Relaxed structures: SrAl2Si2

The outermost plane of Sr on both faces of a (11-20) film of SrAl2Si2 was replaced by Ca, Y or Eu. The film has 20 atoms in its cell. They relaxed, at the in-plane lattice that an earlier step gave it.

A (11-20) film of SrAl2Si2, about 8 Å thick (on the ordered crystal's own axes), relaxed in PBEsol (VASP):
20
Lattice="7.3387 0 0 0 7.2397 0 0 0 19.2674" pbc="T T F"
Si 5.24 1.263 6.373
Si 2.099 5.976 6.373
Sr 0 3.62 6.508
Al 2.847 1.056 6.785
Al 4.492 6.184 6.785
Sr 0 0 8.434
Al 4.598 2.379 8.575
Si 1.973 2.472 8.616
Si 5.366 4.768 8.616
Al 2.741 4.861 8.575
Si 5.366 1.148 10.651
Al 2.741 1.241 10.692
Al 4.598 5.999 10.692
Si 1.973 6.092 10.651
Sr 0 3.62 10.833
Al 4.492 2.564 12.482
Al 2.847 4.676 12.482
Sr 0 0 12.759
Si 2.099 2.356 12.894
Si 5.24 4.883 12.894

A (11-20) film of SrAl2Si2, about 8 Å thick (on the ordered crystal's own axes), with Ca for the outermost Sr, relaxed in PBEsol (VASP):
20
Lattice="7.3387 0 0 0 7.2397 0 0 0 19.5312" pbc="T T F"
Si 5.245 1.295 6.506
Si 2.094 5.944 6.506
Al 2.84 1.053 6.902
Ca 0 3.62 6.866
Al 4.499 6.186 6.902
Sr 0 0 8.543
Al 4.595 2.383 8.707
Si 1.969 2.468 8.748
Si 5.37 4.772 8.748
Al 2.744 4.857 8.707
Al 2.744 1.237 10.824
Si 5.37 1.152 10.784
Al 4.595 6.003 10.824
Si 1.969 6.087 10.784
Sr 0 3.62 10.988
Al 4.499 2.566 12.629
Al 2.84 4.673 12.629
Ca 0 0 12.665
Si 2.094 2.325 13.026
Si 5.245 4.915 13.026

A (11-20) film of SrAl2Si2, about 8 Å thick (on the ordered crystal's own axes), with Y for the outermost Sr, relaxed in PBEsol (VASP):
20
Lattice="7.3387 0 0 0 7.2397 0 0 0 19.5312" pbc="T T F"
Si 5.247 1.375 6.495
Si 2.092 5.864 6.495
Al 2.805 1.047 6.841
Al 4.534 6.193 6.841
Y 0 3.62 7.07
Sr 0 0 8.521
Al 4.612 2.397 8.699
Si 1.977 2.457 8.748
Al 2.727 4.842 8.699
Si 5.361 4.783 8.748
Al 2.727 1.223 10.832
Si 5.361 1.163 10.783
Al 4.612 6.017 10.832
Si 1.977 6.077 10.783
Sr 0 3.62 11.01
Y 0 0 12.461
Al 4.534 2.573 12.691
Al 2.805 4.667 12.691
Si 2.092 2.244 13.036
Si 5.247 4.995 13.036
